Crystal record: ScAu2Sn (P4/mmm)

This crystal was modelled from ScIr2Sn (P4/mmm) by replacing Ir by Au.

How was it computed?
Our DFT code relaxed the cell in r2SCAN, with our DFT code's soft PAW datasets, plane waves to 500 eV, Gaussian smearing of 0.1 eV. A copy was also relaxed with the hybrid HSE06 (our DFT code).

Computing times, on virtual CPUs of a shared AMD EPYC server
Method | k-points | One run
r2SCAN (our DFT code) | 9×9×11 | 26 s on 1 CPU
OFR2 (VASP) | 9×9×11 | not given
SCAN (VASP) | 9×9×11 | not given
HSE06 (our DFT code) | 7×7×9 | 33 s on 4 CPUs
HISS+SOC (our DFT code) | 7×7×9 | 76 s on 12 CPUs
One run is the wall time to compute the 4-atom cell from scratch, at fixed geometry with those k-points, plus any analysis of its bands, orbitals and charges, which differs between methods.

The plasma energy is the unscreened one, from the bands' slopes on the Fermi surface, which was sampled on a fine grid of its own, and not on the k-mesh. It is not the plasmon's energy, which is shifted by transitions between bands. Among metals that have been measured, Drude fits to optical data mostly come within 10% of such values for simple and noble metals. They are up to about 40% lower for transition metals and their compounds, and lower still for strongly correlated ones. The mean over directions is a root mean square. Spin-orbit coupling can matter with Au: in tests on metals with 5d elements, it lowered the plasma energy by 5% typically and 17% at most. The resistivity is only the part that phonons cause in a perfect, ordered crystal, by the Boltzmann equation with harmonic phonons and no thermal expansion. In tests, half of 74 compounds measured 1.1 to 2 times r2SCAN's value, or 1.2 to 2.1 times PBEsol's, in part from their defects. A quarter measured more, carbides often several times as much, and a few about a third less than was computed. Spin-orbit coupling is left out, and can matter with Au: in tests with Ta, W, Re, Ir and Pt, leaving it out put the resistivity 4 to 36% low. The mean over directions is the inverse of the mean conductivity, and is near a polycrystal's value. HSE06 tends to make a metal's bands too wide and its moments too large, so a GGA is often nearer to measurement.

Where are the atoms?
The crystal is tetragonal (P4/mmm). Its primitive cell in extended XYZ format, in Å:
4
Lattice="4.3637 0 0 0 4.3637 0 0 0 4.1099" pbc="T T T"
Sc 0 0 0
Sn 2.182 2.182 0
Au 0 2.182 2.055
Au 2.182 0 2.055

What does the calculation predict?
Method | Formation energy (eV/atom) | Volume per atom (Å³) | Resistivity from phonons at 300 K (mean over directions), in μΩ cm | Drude plasma energy (mean over directions), in eV
r2SCAN | −0.536 | 19.56 | 21.1 | 6.36
HSE06 | −0.528 | 19.63 | n/a | n/a

It has no band gap in r2SCAN. It has none in HSE06 or HISS+SOC either.

What is known of its stability?
At 0 K, r2SCAN finds no imaginary vibration in a supercell of 144 atoms.